Relaxed structures: V3S4

Films of V3S4 with (110) faces were cut to different thicknesses. Each has the bulk's composition, and bare surfaces. The in-plane lattice was held at the bulk's, and all atoms relaxed.

V3S4 (C2/m), spin-polarized, not the ground state, relaxed in PBEsol:
{"group": "C2/m", "cell": {"a": 12.335, "b": 3.18, "c": 5.781, "beta": 115.17}, "sites": [["S", "4i", 0.1071, 0, 0.4471], ["S", "4i", 0.1407, 0.5, 0.9773], ["V", "2a", 0, 0, 0], ["V", "4i", 0.2417, 0.5, 0.6824]]}

The (110) surface of V3S4 (C2/m), 6.1 Å film, spin-polarized, not the ground state, relaxed in PBEsol:
14
Lattice="5.7815 0.0001 0 -2.6234 5.8038 0 0 0 18.2554" pbc="T T F"
S -1.845 4.906 6.358
S 1.596 2.523 6.772
V -0.014 3.982 7.336
V 0.158 0.935 7.695
S 1.218 5.669 8.086
V 2.766 3.982 8.36
S -1.039 2.668 8.77
S -1.584 5.748 9.486
V 0.392 4.434 9.895
S 1.94 2.748 10.17
V -0.158 1.678 10.561
V 3.172 4.435 10.919
S 4.186 0.09 11.483
S -0.779 3.51 11.897

The (110) surface of V3S4 (C2/m), 9.2 Å film, spin-polarized, not the ground state, relaxed in PBEsol:
21
Lattice="5.7815 0.0001 0 -2.6234 5.8038 0 0 0 21.3135" pbc="T T F"
S -1.829 4.921 6.369
S 1.655 2.427 6.791
V 0.037 3.924 7.245
V 0.141 0.908 7.738
S 1.178 5.68 7.961
V 2.707 3.981 8.298
S -1.013 2.717 8.756
S -1.745 5.622 9.577
V 0.431 4.537 9.817
S 1.99 2.937 10.241
V 0 1.742 10.657
S 3.791 0.547 11.072
V 2.727 4.751 11.496
S -0.878 3.666 11.737
S 1.013 0.767 12.558
V 0.451 5.307 13.015
S 1.98 3.608 13.352
V -0.141 2.576 13.576
V 3.121 5.364 14.069
S 4.126 1.057 14.522
S -0.795 4.367 14.945

The (110) surface of V3S4 (C2/m), 12.2 Å film, spin-polarized, not the ground state, relaxed in PBEsol:
28
Lattice="5.7815 0.0001 0 -2.6234 5.8038 0 0 0 24.3715" pbc="T T F"
S -1.81 4.913 6.389
S 1.694 2.418 6.812
V 0.069 3.915 7.241
V 0.16 0.92 7.748
S 1.196 5.679 7.951
V 2.721 3.985 8.344
S -0.992 2.727 8.766
S -1.724 5.629 9.576
V 0.449 4.538 9.82
S 1.987 2.907 10.258
V -0.015 1.728 10.679
S 3.758 0.577 11.019
V 2.705 4.772 11.404
S -0.866 3.69 11.744
S 0.866 0.665 12.628
V 0.454 5.387 12.967
S 2.024 3.778 13.353
V 0.015 2.627 13.693
S 3.795 1.448 14.113
V 2.709 5.621 14.551
S -0.899 4.53 14.796
S 0.992 1.628 15.605
V 3.061 0.371 16.028
S 1.962 4.48 16.421
V -0.16 3.435 16.624
V -0.069 0.44 17.13
S 4.088 1.937 17.559
S -0.813 5.246 17.982

The (110) surface of V3S4 (C2/m), 15.3 Å film, spin-polarized, not the ground state, relaxed in PBEsol:
35
Lattice="5.7815 0.0001 0 -2.6234 5.8038 0 0 0 27.4295" pbc="T T F"
S -1.811 4.915 6.378
S 1.683 2.417 6.792
V 0.057 3.91 7.236
V 0.156 0.917 7.734
S 1.191 5.675 7.942
V 2.716 3.978 8.31
S -0.997 2.728 8.764
S -1.746 5.629 9.579
V 0.429 4.542 9.797
S 1.987 2.938 10.261
V -0.016 1.741 10.678
S 3.751 0.575 11.004
V 2.688 4.791 11.478
S -0.867 3.701 11.759
S 0.885 0.682 12.622
V 0.482 5.395 12.967
S 2.012 3.746 13.382
V 0 2.613 13.715
S 3.77 1.48 14.048
V 2.676 5.635 14.463
S -0.884 4.544 14.808
S 0.867 1.525 15.67
V 3.093 0.435 15.952
S 2.03 4.651 16.426
V 0.016 3.485 16.752
S 3.795 2.288 17.168
V 5.353 0.685 17.633
S -0.877 5.401 17.851
S 0.997 2.498 18.665
V 3.065 1.248 19.12
S 1.967 5.354 19.488
V -0.156 4.309 19.696
V -0.057 1.316 20.194
S 4.099 2.809 20.638
S 1.811 0.311 21.051
